Relaxed structures: Rh5B4

Hydrostatic pressure was applied to Rh5B4. The atoms and the lattice relaxed at each pressure.

Rh5B4 (P63/mmc), relaxed in PBEsol (GPAW):
{"group": "P6_3/mmc", "cell": {"a": 3.319, "c": 20.149}, "sites": [["B", "4f", "1/3", "2/3", 0.5859], ["B", "4f", "1/3", "2/3", 0.6963], ["Rh", "2c", "1/3", "2/3", 0.25], ["Rh", "4e", 0, 0, 0.1474], ["Rh", "4f", "1/3", "2/3", 0.0471]]}

Rh5B4 (P63/mmc), at 2 GPa, relaxed in PBEsol (GPAW):
{"group": "P6_3/mmc", "cell": {"a": 3.313, "c": 20.072}, "sites": [["B", "4f", "1/3", "2/3", 0.5859], ["B", "4f", "1/3", "2/3", 0.6963], ["Rh", "2c", "1/3", "2/3", 0.25], ["Rh", "4e", 0, 0, 0.1473], ["Rh", "4f", "1/3", "2/3", 0.047]]}

Rh5B4 (P63/mmc), at 4 GPa, relaxed in PBEsol (GPAW):
{"group": "P6_3/mmc", "cell": {"a": 3.308, "c": 19.999}, "sites": [["B", "4f", "1/3", "2/3", 0.5859], ["B", "4f", "1/3", "2/3", 0.6963], ["Rh", "2c", "1/3", "2/3", 0.25], ["Rh", "4e", 0, 0, 0.1473], ["Rh", "4f", "1/3", "2/3", 0.0469]]}

Rh5B4 (P63/mmc), at 6 GPa, relaxed in PBEsol (GPAW):
{"group": "P6_3/mmc", "cell": {"a": 3.303, "c": 19.929}, "sites": [["B", "4f", "1/3", "2/3", 0.586], ["B", "4f", "1/3", "2/3", 0.6963], ["Rh", "2c", "1/3", "2/3", 0.25], ["Rh", "4e", 0, 0, 0.1472], ["Rh", "4f", "1/3", "2/3", 0.0469]]}
